ZrNbVN3 (Imm2)

The starting structure is that of NbN (Fm-3m), with 1/3 of the Nb replaced by V and 1/3 of the Nb replaced by Zr in one ordered arrangement.

How was it computed?
Structure relaxed by PBEsol in the program Quantum ESPRESSO. Also run on that structure: rSCAN (VASP). Relaxed separately: the machine-learned potential MACE-MPA-0.

Computing times, on virtual CPUs of a shared Intel Xeon server
Method | k-points | One run
PBEsol (Quantum ESPRESSO) | 12×12×12 | 3.1 min on 8 CPUs
rSCAN (VASP) | 12×12×12 | not given
MACE-MPA-0 | n/a | under 1 s on 1 CPU
One run is the wall time to compute the 6-atom cell from scratch, at fixed geometry with those k-points, plus any analysis of its bands, orbitals and charges, which differs between methods.

A machine-learned potential finds that this structure, once disturbed, distorts and gains at least 19 meV per atom. The density of states is a broadened average over interpolated bands, and can be 20% or more from the value at the Fermi level itself. Bulk ZrNbVN3 was computed with parallel spins. At its relaxed geometry under PBEsol, one antiparallel start ends within 15 meV per magnetic atom, so the true order is left open.

Where are the atoms?
The crystal is orthorhombic (Imm2). Its primitive cell in POSCAR format:
ZrNbVN3
1.0
-3.0629 0 0
0 -4.3763 0
1.5314 2.1881 4.6328
N V Zr Nb
3 1 1 1
Direct
0.0096 0.0096 0.0191
0.666 0.666 0.332
0.3265 0.3265 0.653
0.66 0.16 0.32
0.3334 0.8334 0.6667
0.0045 0.5045 0.0091

What is known of its stability?
At 0 K, MACE-MPA-0 finds it unstable, with imaginary vibration at the zone centre (down to 82i cm⁻¹).

What does the calculation predict?
Property | PBEsol | MACE-MPA-0 | rSCAN
Formation energy (eV/atom) | −1.406 | −1.203 | n/a
Spin moment per atom (μB) | 0.13 | n/a | 0.28
Volume per atom (Å³) | 10.35 | 10.81 | n/a
Density of states at E_F (states/eV per atom) | 0.54 | n/a | 0.40

It has no band gap in PBEsol.